MnBiTe3 (C2/m)

MnBiTe3 was derived from MnPTe3 (P-1; itself made from MnPS3 by substitution) by replacing P by Bi.

We optimised the atoms and lattice with plane-wave rev-vdW-DF2 in VASP, keeping the symmetry. We then ran r2SCAN+rVV10 (VASP) on the result.

Computing times, on virtual CPUs of a shared server
Method | k-points | One run
rev-vdW-DF2 (VASP) | 5×5×5 | 4 min on 8 CPUs
r2SCAN+rVV10 (VASP) | 5×5×5 | 6.6 min on 8 CPUs
One run is the wall time to compute the 10-atom cell from scratch, at fixed geometry with those k-points, plus any analysis of its bands, orbitals and charges, which differs between methods.

A machine-learned potential finds that this structure, once disturbed, distorts and gains at least 5 meV per atom. The density of states is a broadened average over interpolated bands, and can be 20% or more from the value at the Fermi level itself. The orbitals' densities at the program's own Fermi level add up to more than the rev-vdW-DF2 density of states. Two such values in three are over 10% too low, and some by half. The formation energy's elemental references include antiferromagnetic fcc Mn. Bulk MnBiTe3 was computed with one antiparallel order, which can lower its symmetry. At its relaxed geometry under rev-vdW-DF2, the parallel order ends about 110 meV per magnetic atom higher, and no other order was tried.

data_MnBiTe3
_symmetry_space_group_name_H-M 'C2/m'
_symmetry_Int_Tables_number 12
_cell_length_a 7.329
_cell_length_b 12.519
_cell_length_c 6.832
_cell_angle_alpha 90
_cell_angle_beta 107.33
_cell_angle_gamma 90
loop_
_atom_site_label
_atom_site_fract_x
_atom_site_fract_y
_atom_site_fract_z
Bi1 0.0658 0 0.7378
Mn1 0 0.3307 0.5
Te1 0.3582 0 0.2627
Te2 0.2194 0.2889 0.2574

Formation energy (eV/atom): rev-vdW-DF2 gives −0.089
Volume per atom (Å³): rev-vdW-DF2 gives 29.92
Density of states at E_F (states/eV per atom): rev-vdW-DF2 gives 0.27, r2SCAN+rVV10 gives 0.19

It has no band gap in rev-vdW-DF2, and the states at the Fermi level are mainly Mn d and Te p.